Relaxed structures: CoP3

In CoP3, one Co atom in 8 was replaced by Ni, Cu or Ir. All runs used one cell of 32 atoms, in which the atoms and the lattice relaxed.

CoP3 (Im-3), relaxed in rSCAN (GPAW):
{"group": "Im-3", "cell": {"a": 7.693}, "sites": [["Co", "8c", 0.25, 0.25, 0.25], ["P", "24g", 0, 0.1454, 0.3481]]}

Ni substituting for Co in CoP3 (Im-3), 1 in 8, relaxed in PBE (VASP):
{"group": "R-3", "cell": {"a": 10.938, "c": 13.38}, "sites": [["Co", "3b", 0, 0, 0.5], ["Co", "9d", 0, 0.5, 0.5], ["Co", "9e", 0, 0.5, 0], ["Ni", "3a", 0, 0, 0], ["P", "18f", 0.0185, 0.8352, 0.5853], ["P", "18f", 0.0194, 0.8319, 0.0857], ["P", "18f", 0.0514, 0.4525, 0.8491], ["P", "18f", 0.0534, 0.4538, 0.3493]]}

Cu substituting for Co in CoP3 (Im-3), 1 in 8, relaxed in PBE (VASP):
{"group": "R-3", "cell": {"a": 10.993, "c": 13.391}, "sites": [["Co", "3b", 0, 0, 0.5], ["Co", "9d", 0, 0.5, 0.5], ["Co", "9e", 0, 0.5, 0], ["Cu", "3a", 0, 0, 0], ["P", "18f", 0.0178, 0.8351, 0.5856], ["P", "18f", 0.0211, 0.8271, 0.0869], ["P", "18f", 0.0498, 0.4517, 0.8488], ["P", "18f", 0.0549, 0.4547, 0.3492]]}

Ir substituting for Co in CoP3 (Im-3), 1 in 8, relaxed in PBE (VASP):
{"group": "R-3", "cell": {"a": 11.008, "c": 13.411}, "sites": [["Co", "3b", 0, 0, 0.5], ["Co", "9d", 0, 0.5, 0.5], ["Co", "9e", 0, 0.5, 0], ["Ir", "3a", 0, 0, 0], ["P", "18f", 0.0177, 0.8352, 0.5853], ["P", "18f", 0.0209, 0.8289, 0.0881], ["P", "18f", 0.0509, 0.452, 0.8496], ["P", "18f", 0.0547, 0.4544, 0.3492]]}

Ir substituting for Co in CoP3 (Im-3), 1 in 8, relaxed in rSCAN (GPAW):
{"group": "R-3", "cell": {"a": 10.97, "c": 13.368}, "sites": [["Co", "3b", 0, 0, 0.5], ["Co", "9d", 0, 0.5, 0.5], ["Co", "9e", 0, 0.5, 0], ["Ir", "3a", 0, 0, 0], ["P", "18f", 0.0182, 0.8355, 0.5856], ["P", "18f", 0.0211, 0.8294, 0.0882], ["P", "18f", 0.0512, 0.4525, 0.8494], ["P", "18f", 0.0548, 0.4548, 0.3489]]}
